Relaxed structures: Ga3Al3P4Sb2

One point defect at a time was put into Ga3Al3P4Sb2: Al vacancy (site 3 of 3); Sb-on-P antisite (site 3 of 4); Ga interstitial. The perfect cell has 36 atoms. Its lattice was held, and the atoms relaxed.

Ga3Al3P4Sb2 (Cm), relaxed in r2SCAN:
{"group": "Cm", "cell": {"a": 13.329, "b": 4.021, "c": 11.376, "beta": 115.16}, "sites": [["Al", "2a", 0.153, 0.5, 0.3174], ["Al", "2a", 0.1536, 0.5, 0.8169], ["Al", "2a", 0.3337, 0, 0.1858], ["Ga", "2a", 0.0123, 0, 0.9972], ["Ga", "2a", 0.013, 0, 0.4988], ["Ga", "2a", 0.3342, 0, 0.6852], ["P", "2a", 0.0028, 0.5, 0.3773], ["P", "2a", 0.003, 0.5, 0.8762], ["P", "2a", 0.1634, 0, 0.207], ["P", "2a", 0.1643, 0, 0.707], ["Sb", "2a", 0.3332, 0.5, 0.04], ["Sb", "2a", 0.3334, 0.5, 0.5412]]}

Ga3Al3P4Sb2 (Cm), relaxed in PBEsol:
{"group": "Cm", "cell": {"a": 13.292, "b": 4.01, "c": 11.344, "beta": 115.17}, "sites": [["Al", "2a", 0.1527, 0.5, 0.3172], ["Al", "2a", 0.1533, 0.5, 0.8166], ["Al", "2a", 0.3337, 0, 0.1862], ["Ga", "2a", 0.0125, 0, 0.997], ["Ga", "2a", 0.0134, 0, 0.4989], ["Ga", "2a", 0.3342, 0, 0.6853], ["P", "2a", 0.0028, 0.5, 0.8763], ["P", "2a", 0.0029, 0.5, 0.3779], ["P", "2a", 0.1631, 0, 0.2068], ["P", "2a", 0.1644, 0, 0.707], ["Sb", "2a", 0.3334, 0.5, 0.0399], ["Sb", "2a", 0.3336, 0.5, 0.541]]}

A neutral Al vacancy (site 3 of 3) in Ga3Al3P4Sb2 (Cm), 36-atom cell, relaxed in r2SCAN:
35
Lattice="6.6647 -6.0309 0.0032 -6.6647 -6.0309 -0.0032 4.842 0 -10.2937" pbc="T T T"
Ga 4.687 -7.995 -10.259
Ga 4.687 -4.067 -10.259
P 4.236 -10.047 -9.051
P 4.236 -2.014 -9.051
P 4.162 -6.031 -8.981
Al 1.921 -10.102 -8.436
Al 1.87 -6.031 -8.415
Al 1.921 -1.96 -8.436
P 1.223 -8.073 -7.328
P 1.223 -3.989 -7.328
P 7.923 -6.031 -7.212
Ga 5.531 -10.014 -7.082
Ga 5.543 -6.031 -7.055
Ga 5.531 -2.048 -7.082
Sb -1.841 -6.031 -5.579
Sb 4.81 -8.03 -5.51
Sb 4.81 -4.032 -5.51
Ga 2.173 -7.967 -5.128
Ga 8.909 -6.031 -5.058
Ga 2.173 -4.095 -5.128
P 1.786 -10.006 -3.88
P 1.786 -2.056 -3.88
P 1.775 -6.031 -3.834
Al -0.495 -6.031 -3.285
Al -0.495 -10.132 -3.191
Al -0.495 -1.93 -3.191
P -1.164 -8.065 -2.128
P 5.404 -6.031 -2.077
P -1.164 -3.996 -2.128
Al 3.14 -9.869 -1.936
Al 3.14 -2.193 -1.936
Sb 2.442 -7.583 -0.465
Sb -4.199 -6.031 -0.465
Sb 2.442 -4.479 -0.465
Ga 6.525 -6.031 -0.042

A neutral Al vacancy (site 3 of 3) in Ga3Al3P4Sb2 (Cm), 36-atom cell, relaxed in PBEsol:
35
Lattice="6.6461 -6.0152 0.0026 -6.6461 -6.0152 -0.0026 4.8295 0 -10.2647" pbc="T T T"
Ga 4.687 -7.975 -10.233
Ga 4.687 -4.056 -10.233
P 4.231 -10.021 -9.032
P 4.157 -6.015 -8.962
P 4.231 -2.009 -9.032
Al 1.917 -10.073 -8.423
Al 1.865 -6.015 -8.39
Al 1.917 -1.958 -8.423
P 1.222 -8.051 -7.302
P 1.222 -3.979 -7.302
P 7.904 -6.015 -7.198
Ga 5.516 -9.985 -7.064
Ga 5.516 -2.045 -7.064
Ga 5.528 -6.015 -7.038
Sb -1.829 -6.015 -5.56
Sb 4.792 -8.01 -5.487
Sb 4.792 -4.02 -5.487
Ga 2.158 -7.94 -5.103
Ga 2.158 -4.09 -5.103
Ga 8.886 -6.015 -5.046
P 1.776 -9.984 -3.873
P 1.776 -2.047 -3.873
P 1.813 -6.015 -3.767
Al -0.476 -6.015 -3.271
Al -0.499 -10.12 -3.17
Al -0.499 -1.91 -3.17
P -1.153 -8.045 -2.124
P 5.309 -6.015 -2.055
P -1.153 -3.985 -2.124
Al 3.135 -9.842 -1.935
Al 3.135 -2.188 -1.935
Sb 2.446 -7.548 -0.492
Sb -4.195 -6.015 -0.468
Sb 2.446 -4.483 -0.492
Ga 6.494 -6.015 -0.051

A neutral Sb-on-P antisite (site 3 of 4) in Ga3Al3P4Sb2 (Cm), 36-atom cell, relaxed in r2SCAN:
36
Lattice="6.6647 -6.0309 0.0032 -6.6647 -6.0309 -0.0032 4.842 0 -10.2937" pbc="T T T"
Ga 11.304 -6.031 -10.276
P 4.194 -10.088 -9.026
Sb 4.205 -6.031 -9.015
P 4.194 -1.974 -9.026
Al 1.902 -10.048 -8.413
Al 1.701 -6.031 -8.356
Al 1.902 -2.014 -8.413
P 1.178 -8.074 -7.252
P 1.178 -3.988 -7.252
P 7.972 -6.031 -7.244
Ga 5.489 -10.029 -7.04
Ga 5.489 -2.032 -7.04
Ga 5.653 -6.031 -6.896
Sb -1.794 -6.031 -5.564
Sb 4.819 -8.046 -5.537
Sb 4.819 -4.016 -5.537
Ga 2.223 -8.039 -5.127
Ga 8.959 -6.031 -5.107
Ga 2.223 -4.022 -5.127
P 1.797 -10.056 -3.879
P 1.794 -6.031 -3.884
P 1.797 -2.006 -3.879
Al -0.5 -10.059 -3.282
Al -0.476 -6.031 -3.269
Al -0.5 -2.003 -3.282
P -1.158 -8.055 -2.181
P -1.158 -4.007 -2.181
P 5.479 -6.031 -2.141
Al -3.518 -8.035 -1.924
Al 3.114 -6.031 -1.918
Al -3.518 -4.027 -1.924
Sb 2.45 -8.061 -0.43
Sb -4.285 -6.031 -0.438
Sb 2.45 -4.001 -0.43
Ga -0.137 -8.192 -0.065
Ga -0.137 -3.87 -0.065

A neutral Sb-on-P antisite (site 3 of 4) in Ga3Al3P4Sb2 (Cm), 36-atom cell, relaxed in PBEsol:
36
Lattice="6.6461 -6.0152 0.0026 -6.6461 -6.0152 -0.0026 4.8295 0 -10.2647" pbc="T T T"
Ga 11.269 -6.015 -10.246
P 4.186 -10.062 -9.001
Sb 4.196 -6.015 -8.989
P 4.186 -1.968 -9.001
Al 1.899 -10.022 -8.387
Al 1.899 -2.009 -8.387
Al 1.694 -6.015 -8.329
P 1.172 -8.056 -7.23
P 7.955 -6.015 -7.223
P 1.172 -3.975 -7.23
Ga 5.472 -10.001 -7.022
Ga 5.472 -2.029 -7.022
Ga 5.643 -6.015 -6.875
Sb 4.8 -8.024 -5.52
Sb -1.786 -6.015 -5.546
Sb 4.8 -4.006 -5.52
Ga 2.211 -8.019 -5.113
Ga 8.936 -6.015 -5.092
Ga 2.211 -4.012 -5.113
P 1.795 -10.03 -3.873
P 1.792 -6.015 -3.88
P 1.795 -2.001 -3.873
Al -0.496 -10.034 -3.271
Al -0.47 -6.015 -3.255
Al -0.496 -1.996 -3.271
P -1.151 -8.034 -2.175
P -1.151 -3.997 -2.175
P 5.465 -6.015 -2.134
Al -3.506 -8.014 -1.922
Al 3.106 -6.015 -1.918
Al -3.506 -4.017 -1.922
Sb 2.441 -8.039 -0.428
Sb -4.276 -6.015 -0.436
Sb 2.441 -3.991 -0.428
Ga -0.141 -8.173 -0.064
Ga -0.141 -3.857 -0.064

A neutral Ga interstitial in Ga3Al3P4Sb2 (Cm), 36-atom cell, relaxed in r2SCAN:
37
Lattice="6.6647 -6.0309 0.0032 -6.6647 -6.0309 -0.0032 4.842 0 -10.2937" pbc="T T T"
Ga 4.602 -8.061 -10.235
Ga 11.266 -6.011 -10.232
Ga 4.844 -4.021 -10.249
Ga 2.281 -4.021 -9.919
P 4.209 -10.052 -8.993
P 4.223 -6.057 -9.005
P 4.223 -1.984 -9.005
Al 1.929 -10.052 -8.388
Al 1.898 -6.117 -8.355
Al 1.898 -1.924 -8.355
P 1.208 -8.083 -7.255
P 7.873 -5.989 -7.252
P 1.22 -4.021 -7.282
Ga 5.525 -10.052 -7.032
Ga 5.509 -6.04 -7.02
Ga 5.509 -2.001 -7.02
Sb 4.814 -4.021 -5.563
Sb 4.839 -8.05 -5.543
Sb -1.826 -6.023 -5.547
Ga 2.242 -8.033 -5.136
Ga 8.907 -6.039 -5.132
Ga 2.225 -4.021 -5.132
P 1.735 -10.052 -3.949
P 1.78 -6.032 -3.9
P 1.78 -2.009 -3.9
Al -0.533 -10.052 -3.268
Al -0.497 -6.03 -3.253
Al -0.497 -2.011 -3.253
P -1.156 -8.036 -2.136
P 5.508 -6.036 -2.132
P -1.173 -4.021 -2.126
Al 3.045 -10.052 -2.028
Al 3.154 -6.028 -1.982
Al 3.154 -2.013 -1.982
Sb 2.35 -7.976 -0.435
Sb -4.315 -6.096 -0.438
Sb 2.551 -4.021 -0.442

A neutral Ga interstitial in Ga3Al3P4Sb2 (Cm), 36-atom cell, relaxed in PBEsol:
37
Lattice="6.6461 -6.0152 0.0026 -6.6461 -6.0152 -0.0026 4.8295 0 -10.2647" pbc="T T T"
Ga 4.579 -8.033 -10.201
Ga 11.225 -6.002 -10.198
Ga 4.887 -4.01 -10.232
Ga 2.312 -4.01 -9.883
P 4.207 -10.025 -8.967
P 4.206 -6.02 -8.991
P 4.206 -2 -8.991
Al 1.935 -10.025 -8.351
Al 1.885 -6.113 -8.327
Al 1.885 -1.907 -8.327
P 1.22 -4.01 -7.274
P 1.191 -8.07 -7.227
P 7.838 -5.965 -7.225
Ga 5.48 -6.021 -7.005
Ga -1.128 -4.01 -7.018
Ga 5.48 -2 -7.005
Sb 4.819 -8.031 -5.527
Sb -1.827 -6.005 -5.53
Sb 4.797 -4.01 -5.539
Ga 2.228 -8.012 -5.119
Ga 8.874 -6.024 -5.116
Ga 2.216 -4.01 -5.128
P 1.727 -10.025 -3.945
P 1.77 -6.011 -3.901
P 1.77 -2.01 -3.901
Al -0.532 -10.025 -3.249
Al -0.499 -6.007 -3.236
Al -0.499 -2.013 -3.236
P -1.145 -8.01 -2.127
P 5.501 -6.025 -2.125
P -1.174 -4.01 -2.095
Al 3.025 -10.025 -2.017
Al -3.496 -8.01 -1.995
Al 3.15 -6.026 -1.992
Sb 2.336 -7.955 -0.427
Sb -4.31 -6.081 -0.43
Sb 2.592 -4.01 -0.449
